Relaxed structures: NaLaTi2O6

In NaLaTi2O6, every Ti atom was replaced by Zr or Hf. Each began in the structure of NaLaTi2O6, and the atoms and the lattice relaxed within its symmetry.

NaLaHf2O6 (I-42m), held on the lattice of NaLaTi2O6, relaxed in PBEsol (GPAW):
{"group": "I-42m", "cell": {"a": 5.41, "c": 7.805}, "sites": [["Hf", "4d", 0, 0.5, 0.25], ["La", "2b", 0, 0, 0.5], ["Na", "2a", 0, 0, 0], ["O", "4c", 0, 0.5, 0], ["O", "8i", 0.1709, 0.1709, 0.7504]]}
